Relaxed structures: C

Films of C with (10-11) faces were cut to different thicknesses. Hydrogen caps every broken bond. The in-plane lattice was held at the bulk's, and all atoms relaxed.

The (10-11) surface of C (P63/mmc), 4.8 Å film, hydrogen-capped, relaxed in PBE (VASP):
16
Lattice="2.5129 0 0 -1.2565 4.7145 0 0 0 19.2637" pbc="T T F"
H 0 2.651 6.463
H 0 4.372 6.712
C 0 3.416 7.256
H 0 0.959 7.417
C 1.256 3.295 8.12
C 0 1.108 8.505
C 1.256 1.904 8.867
C 1.256 4.436 9.188
C 0 4.297 10.076
C 1.256 2.114 10.397
C 0 2.91 10.758
C 1.256 0.723 11.144
H 0 3.059 11.846
C 0 0.602 12.007
H 1.256 4.361 12.552
H 0 1.367 12.8

The (10-11) surface of C (P63/mmc), 6.8 Å film, hydrogen-capped, relaxed in PBE (VASP):
20
Lattice="2.5129 0 0 -1.2565 4.7145 0 0 0 21.1942" pbc="T T F"
H 0 2.65 6.46
H 0 4.371 6.71
C 0 3.414 7.253
H 0 0.961 7.42
C 1.256 3.294 8.116
C 0 1.108 8.508
C 1.256 1.907 8.869
C 1.256 4.43 9.186
C 0 4.295 10.074
C 1.256 2.115 10.397
C 0 2.908 10.797
C 1.256 0.728 11.12
C 0 0.593 12.009
C 0 3.116 12.325
C 1.256 3.915 12.686
C 0 1.729 13.078
H 1.256 4.062 13.774
C 1.256 1.608 13.941
H 1.256 0.652 14.485
H 1.256 2.373 14.735

The (10-11) surface of C (P63/mmc), 8.7 Å film, hydrogen-capped, relaxed in PBE (VASP):
24
Lattice="2.5129 0 0 -1.2565 4.7145 0 0 0 23.1247" pbc="T T F"
H 0 2.65 6.458
H 0 4.371 6.709
C 0 3.414 7.252
H 0 0.963 7.421
C 1.256 3.294 8.115
C 0 1.108 8.509
C 1.256 1.908 8.871
C 1.256 4.429 9.184
C 0 4.294 10.071
C 1.256 2.115 10.399
C 0 2.911 10.799
C 1.256 0.722 11.118
C 0 0.591 12.006
C 0 3.116 12.326
C 1.256 3.913 12.725
C 0 1.733 13.053
C 1.256 1.598 13.941
C 1.256 4.12 14.254
C 1.256 0.205 14.615
C 1.256 2.734 15.009
H 1.256 0.35 15.704
C 0 2.614 15.873
H 0 1.657 16.416
H 0 3.378 16.667
